Relaxed structures: SrHfO3

In SrHfO3, every Hf atom was replaced by Ti, Zr or Sn. Each began in the structure of SrHfO3, and the atoms and the lattice relaxed within its symmetry.

SrTiO3 (I4/mcm), held on the lattice of SrHfO3, relaxed in PBE (Quantum ESPRESSO):
{"group": "I4/mcm", "cell": {"a": 5.79, "c": 8.349}, "sites": [["O", "4a", 0, 0, 0.25], ["O", "8h", 0.2464, 0.2536, 0.5], ["Sr", "4b", 0, 0.5, 0.25], ["Ti", "4c", 0, 0, 0]]}
